Relaxed structures: La2Ir4Sn3Sb

One point defect at a time was put into La2Ir4Sn3Sb: Sn vacancy (4-fold site); O interstitial. The perfect cell has 30 atoms. Its lattice was held, and the atoms relaxed.

La2Ir4Sn3Sb (P-4m2), relaxed in r2SCAN:
{"group": "P-4m2", "cell": {"a": 4.526, "c": 10.704}, "sites": [["Ir", "1a", 0, 0, 0], ["Ir", "1b", 0.5, 0.5, 0], ["Ir", "2g", 0, 0.5, 0.6267], ["La", "2g", 0, 0.5, 0.2499], ["Sb", "1d", 0, 0, 0.5], ["Sn", "1c", 0.5, 0.5, 0.5], ["Sn", "2g", 0, 0.5, 0.8698]]}

La2Ir4Sn3Sb (P-4m2), relaxed in PBEsol:
{"group": "P-4m2", "cell": {"a": 4.491, "c": 10.663}, "sites": [["Ir", "1a", 0, 0, 0], ["Ir", "1b", 0.5, 0.5, 0], ["Ir", "2g", 0, 0.5, 0.6272], ["La", "2g", 0, 0.5, 0.2497], ["Sb", "1d", 0, 0, 0.5], ["Sn", "1c", 0.5, 0.5, 0.5], ["Sn", "2g", 0, 0.5, 0.869]]}

A neutral Sn vacancy (4-fold site) in La2Ir4Sn3Sb (P-4m2), 30-atom cell, relaxed in r2SCAN:
{"group": "C222", "cell": {"a": 6.401, "b": 19.203, "c": 10.704}, "sites": [["Ir", "2a", 0, 0, 0], ["Ir", "2b", 0, 0.5, 0], ["Ir", "4g", 0, 0.1688, 0], ["Ir", "4g", 0, 0.3314, 0], ["Ir", "4k", 0.25, 0.25, 0.3795], ["Ir", "8l", 0.2474, 0.0803, 0.6287], ["La", "4k", 0.25, 0.25, 0.7459], ["La", "8l", 0.2492, 0.0798, 0.2532], ["Sb", "2c", 0, 0.5, 0.5], ["Sb", "4h", 0, 0.1605, 0.5], ["Sn", "4h", 0, 0.3354, 0.5], ["Sn", "4k", 0.25, 0.25, 0.1353], ["Sn", "8l", 0.2496, 0.0845, 0.8712]]}

A neutral Sn vacancy (4-fold site) in La2Ir4Sn3Sb (P-4m2), 30-atom cell, relaxed in PBEsol:
{"group": "C222", "cell": {"a": 6.351, "b": 19.053, "c": 10.663}, "sites": [["Ir", "2a", 0, 0, 0], ["Ir", "2b", 0, 0.5, 0], ["Ir", "4g", 0, 0.1695, 0], ["Ir", "4g", 0, 0.3306, 0], ["Ir", "4k", 0.25, 0.25, 0.3809], ["Ir", "8l", 0.2428, 0.0785, 0.6287], ["La", "4k", 0.25, 0.25, 0.7446], ["La", "8l", 0.2487, 0.0796, 0.2516], ["Sb", "2c", 0, 0.5, 0.5], ["Sb", "4h", 0, 0.1605, 0.5], ["Sn", "4h", 0, 0.3368, 0.5], ["Sn", "4k", 0.25, 0.25, 0.1379], ["Sn", "8l", 0.2498, 0.0851, 0.8706]]}

A neutral O interstitial in La2Ir4Sn3Sb (P-4m2), 30-atom cell, relaxed in r2SCAN:
31
Lattice="4.5261 -4.5261 0 -9.0523 -4.5261 0 0 0 -10.7041" pbc="T T T"
Ir -4.53 -4.526 -10.663
Ir 0.017 -4.479 -10.678
Ir -0.025 -0.047 -10.678
Ir -2.198 -2.255 -10.646
Ir 2.19 -2.271 -10.646
Sn -6.82 -4.509 -9.29
Sn -2.24 -4.544 -9.29
Sn 2.259 -4.526 -9.256
La -4.608 -6.768 -8.081
La -4.452 -2.284 -8.081
La -0.004 -2.263 -7.961
Ir -6.778 -4.589 -6.694
Ir -2.282 -4.462 -6.694
Ir 2.259 -4.527 -6.656
Sn -2.267 -6.789 -5.64
Sn -6.758 -6.805 -5.287
Sb -4.53 -4.526 -5.332
Sb -0.014 -4.517 -5.349
Sn -2.302 -2.248 -5.285
Sb 0.007 -0.01 -5.349
Ir -4.52 -6.802 -3.961
Ir -0.015 -6.776 -3.96
Ir -0.003 -2.264 -4.007
O -2.267 -6.789 -3.443
La 2.259 -4.526 -2.685
La -2.278 -4.58 -2.626
La -6.782 -4.473 -2.627
Sn -0.004 -2.263 -1.43
Sn -4.608 -6.811 -1.309
Sn -4.453 -2.241 -1.309
Ir -2.267 -6.789 0

A neutral O interstitial in La2Ir4Sn3Sb (P-4m2), 30-atom cell, relaxed in PBEsol:
31
Lattice="4.4907 -4.4907 0 -8.9815 -4.4908 0 0 0 -10.6628" pbc="T T T"
Ir -2.249 -6.736 -10.66
Ir -4.494 -4.491 -10.645
Ir 0.033 -4.449 -10.643
Ir 2.177 -2.274 -10.614
Ir -2.185 -2.216 -10.614
Ir -0.041 -0.042 -10.643
Sn -6.771 -4.485 -9.273
Sn -2.218 -4.496 -9.273
Sn 2.241 -4.491 -9.19
La -4.556 -6.71 -8.073
La -4.433 -2.271 -8.072
La -0.004 -2.245 -7.92
Ir -6.713 -4.589 -6.7
Ir -2.276 -4.393 -6.7
Ir 2.241 -4.491 -6.614
Sn -2.249 -6.736 -5.661
Sb -8.958 -4.51 -5.338
Sb -4.495 -4.491 -5.312
Sb -0.031 -4.471 -5.337
Sn -6.674 -6.757 -5.233
Sn -2.316 -2.225 -5.233
Ir -4.387 -6.756 -3.967
Ir -0.112 -6.717 -3.967
Ir -0.004 -2.245 -3.99
O -2.25 -6.736 -3.199
La 2.242 -4.491 -2.681
La -6.731 -4.468 -2.604
La -2.258 -4.514 -2.604
Sn -0.004 -2.245 -1.434
Sn -4.572 -6.763 -1.334
Sn -4.417 -2.218 -1.334
